Relaxed structures: I

In pure I, every I atom was replaced by P, Cl or Br. Each began in the structure of I, and the atoms and the lattice relaxed within its symmetry.

I (Cmce), unstable to distortion according to a learned potential, relaxed in rev-vdW-DF2 (VASP):
{"group": "Cmce", "cell": {"a": 7.331, "b": 4.514, "c": 9.705}, "sites": [["I", "8f", 0, 0.1712, 0.8777]]}

I (Cmce), unstable to distortion according to a learned potential, relaxed in LDA (SIESTA):
{"group": "Cmce", "cell": {"a": 6.942, "b": 4.372, "c": 9.533}, "sites": [["I", "8f", 0, 0.1891, 0.8762]]}

P (Cmme), unstable to distortion according to a learned potential, relaxed in rev-vdW-DF2 (VASP):
{"group": "Cmme", "cell": {"a": 3.253, "b": 5.618, "c": 4.011}, "sites": [["P", "4g", 0, 0.25, 0.6819]]}

P (Cmme), unstable to distortion according to a learned potential, relaxed in LDA (SIESTA) (doubtful: it relaxed to a cell whose proportions differ from the given one's by over 8%):
{"group": "Cmme", "cell": {"a": 3.249, "b": 5.426, "c": 3.686}, "sites": [["P", "4g", 0, 0.25, 0.7024]]}

Cl (Cmce), relaxed in rev-vdW-DF2 (VASP):
{"group": "Cmce", "cell": {"a": 6.325, "b": 4.019, "c": 8.044}, "sites": [["Cl", "8f", 0, 0.129, 0.8909]]}

Cl (Cmce), relaxed in LDA (SIESTA):
{"group": "Cmce", "cell": {"a": 5.976, "b": 3.723, "c": 7.743}, "sites": [["Cl", "8f", 0, 0.1454, 0.885]]}

Br (Cmce), unstable to distortion according to a learned potential, relaxed in rev-vdW-DF2 (VASP):
{"group": "Cmce", "cell": {"a": 6.801, "b": 4.132, "c": 8.586}, "sites": [["Br", "8f", 0, 0.1552, 0.8806]]}

Br (Cmce), unstable to distortion according to a learned potential, relaxed in LDA (SIESTA):
{"group": "Cmce", "cell": {"a": 6.422, "b": 3.954, "c": 8.407}, "sites": [["Br", "8f", 0, 0.1695, 0.8783]]}
